Relaxed structures: VMoN2

In VMoN2, one Mo atom in 8 was replaced by Ru, Sn or Sb. All runs used one cell of 32 atoms, in which the atoms and the lattice relaxed.

Ru substituting for Mo in VMoN2 (P-6m2), 1 in 8, relaxed in PBEsol:
{"group": "P3m1", "cell": {"a": 5.554, "c": 10.894}, "sites": [["Mo", "1c", "2/3", "1/3", 0.6292], ["Mo", "3d", 0.163, 0.326, 0.63], ["Mo", "3d", 0.1727, 0.3455, 0.3686], ["N", "1a", 0, 0, 0.4951], ["N", "1a", 0, 0, 0.9985], ["N", "1b", "1/3", "2/3", 0.2326], ["N", "1b", "1/3", "2/3", 0.7609], ["N", "3d", 0.0031, 0.5016, 0.5008], ["N", "3d", 0.3286, 0.1643, 0.2372], ["N", "3d", 0.3335, 0.1668, 0.7635], ["N", "3d", 0.5005, 0.0009, 0.0002], ["Ru", "1c", "2/3", "1/3", 0.3659], ["V", "1c", "2/3", "1/3", 0.1186], ["V", "1c", "2/3", "1/3", 0.8782], ["V", "3d", 0.1645, 0.3289, 0.1194], ["V", "3d", 0.1692, 0.3384, 0.88]]}

Sn substituting for Mo in VMoN2 (P-6m2), 1 in 8, relaxed in PBEsol:
{"group": "P3m1", "cell": {"a": 5.583, "c": 11.018}, "sites": [["Mo", "1a", 0, 0, 0.633], ["Mo", "3d", 0.0016, 0.5008, 0.3704], ["Mo", "3d", 0.01, 0.505, 0.634], ["N", "1b", "1/3", "2/3", 0.4993], ["N", "1b", "1/3", "2/3", 0.9966], ["N", "1c", "2/3", "1/3", 0.2362], ["N", "1c", "2/3", "1/3", 0.763], ["N", "3d", 0.1666, 0.3331, 0.7667], ["N", "3d", 0.1737, 0.3474, 0.2251], ["N", "3d", 0.3338, 0.1669, 0.9975], ["N", "3d", 0.3438, 0.1719, 0.5114], ["Sn", "1a", 0, 0, 0.3642], ["V", "1a", 0, 0, 0.1141], ["V", "1a", 0, 0, 0.8792], ["V", "3d", 0.0008, 0.5004, 0.8809], ["V", "3d", 0.505, 0.0101, 0.1188]]}

Sb substituting for Mo in VMoN2 (P-6m2), 1 in 8, relaxed in PBEsol:
{"group": "P3m1", "cell": {"a": 5.593, "c": 11.046}, "sites": [["Mo", "1a", 0, 0, 0.6327], ["Mo", "3d", 0, 0.5, 0.3705], ["Mo", "3d", 0.01, 0.505, 0.635], ["N", "1b", "1/3", "2/3", 0.4996], ["N", "1b", "1/3", "2/3", 0.9965], ["N", "1c", "2/3", "1/3", 0.2352], ["N", "1c", "2/3", "1/3", 0.7634], ["N", "3d", 0.1662, 0.3325, 0.7673], ["N", "3d", 0.1758, 0.3516, 0.2227], ["N", "3d", 0.3334, 0.1667, 0.9972], ["N", "3d", 0.3481, 0.174, 0.5145], ["Sb", "1a", 0, 0, 0.3619], ["V", "1a", 0, 0, 0.1136], ["V", "1a", 0, 0, 0.8791], ["V", "3d", 0.5002, 0.0005, 0.8809], ["V", "3d", 0.505, 0.01, 0.1179]]}
